Crystal record: Li2ZnSc2Se4S (Cm)

This crystal was built from Cu2ZnIn2S5 (Cm) by replacing 80% of the S by Se in an ordered pattern, then replacing Cu by Li, then replacing In by Sc.

Method
We optimised the atoms and lattice with plane-wave r2SCAN, keeping the symmetry. We then ran the hybrid HSE06 on the result. For comparison we relaxed it with PBEsol.

Computing times, on virtual CPUs of a shared AMD EPYC server
Method | k-points | One run
r2SCAN | 6×5×6 | 2.2 min on 1 CPU
PBEsol | 6×5×6 | 90 s on 1 CPU
HSE06 | 4×3×4 | 66 s on 2 CPUs
r2SCAN0 | 4×3×4 | 1.9 min on 2 CPUs
One run is the wall time to compute the 10-atom cell from scratch, at fixed geometry with those k-points, plus any analysis of its bands, orbitals and charges, which differs between methods.

The formation energy's elemental references include the S8 molecule.

Structure
The crystal is monoclinic (Cm). Its primitive cell in fractional coordinates:
a, b, c = 4.123, 5.864, 10.906 Å; α, β, γ = 105.71°, 100.9°, 90°
Se 0.903 0.6529 0.806
Se 0.693 0.4383 0.386
Se 0.3015 0.0454 0.6029
Se 0.0978 0.8204 0.1956
S 0.5018 0.2512 0.0036
Li 0.0027 0.0266 0.0054
Li 0.8001 0.7871 0.6001
Zn 0.5903 0.5768 0.1806
Sc 0.4064 0.3963 0.8129
Sc 0.1982 0.1776 0.3964

Properties
Property | r2SCAN | HSE06 | PBEsol
Band gap (eV) | 2.73 | 3.40 | 2.36
Formation energy (eV/atom) | −1.500 | n/a | −1.259
Volume per atom (Å³) | 24.89 | n/a | 24.27
Mean static permittivity | 8.2 | n/a | 8.7
Bulk modulus (GPa) | n/a | n/a | 38

In r2SCAN the gap is indirect; the valence edge is mainly S p and Se p; the conduction edge is mainly Sc d. r2SCAN0 typically makes a semiconductor's gap 0.7 eV too wide. The hybrid r2SCAN0 in a DFT program disagrees on the band gap, giving 4.31 eV.

Stability
At 0 K, r2SCAN finds no imaginary vibration at the zone centre.